Pb4Te2BrCl3 (Cm)

Pb4Te2BrCl3 was derived from Pb2SeBr2 (R-3m) by replacing Se by Te, then replacing 75% of the Br by Cl in an ordered pattern.

How was it computed?
Structure relaxed by r2SCAN+rVV10 in our DFT code. Also run on that structure: the hybrid HSE06 (our DFT code). Relaxed separately: rVV10 (our DFT code).

Computing times, on virtual CPUs of a shared AMD EPYC server
Method | k-points | One run
r2SCAN+rVV10 (our DFT code) | 5×3×5 | 67 s on 2 CPUs
rVV10 (our DFT code) | 5×3×5 | 63 s on 1 CPU
rSCAN (VASP) | 5×3×5 | not given
MS-B86bl (VASP) | 5×3×5 | not given
HSE06 (our DFT code) | 3×2×3 | 90 s on 1 CPU
One run is the wall time to compute the 10-atom cell from scratch, at fixed geometry with those k-points, plus any analysis of its bands, orbitals and charges, which differs between methods.

Spin-orbit coupling is left out of the properties listed below, though the crystal holds Pb and Te. The formation energy's elemental references include the Br2 molecule.

Where are the atoms?
{"space_group": "Cm (No. 8)", "abc_angstrom": [18.913, 4.487, 7.77], "angles": [90, 97.86, 90], "sites": [["Te", "2a", 0.9984, 0, 0.0014], ["Te", "2a", 0.499, 0, 0.4977], ["Cl", "2a", 0.3219, 0, 0.103], ["Cl", "2a", 0.8232, 0, 0.6121], ["Cl", "2a", 0.6767, 0, 0.8909], ["Br", "2a", 0.1868, 0, 0.3968], ["Pb", "2a", 0.1026, 0, 0.7034], ["Pb", "2a", 0.6024, 0, 0.1978], ["Pb", "2a", 0.894, 0, 0.2982], ["Pb", "2a", 0.3951, 0, 0.7986]]}

What does the calculation predict?
Band gap (eV): r2SCAN+rVV10 gives 2.09, HSE06 gives 2.36, rVV10 gives 1.65
Formation energy (eV/atom): r2SCAN+rVV10 gives −0.978, rVV10 gives −0.912
Volume per atom (Å³): r2SCAN+rVV10 gives 32.66, rVV10 gives 33.39
Bulk modulus (GPa): rVV10 gives 25

In r2SCAN+rVV10 the gap is direct in this ordered cell; the conduction edge is mainly Pb p. Local-orbital LDA in the program CP2K disagrees on the volume per atom, giving 30.24 Å³.

What is known of its stability?
At 0 K, r2SCAN+rVV10 finds no imaginary vibration at the zone centre.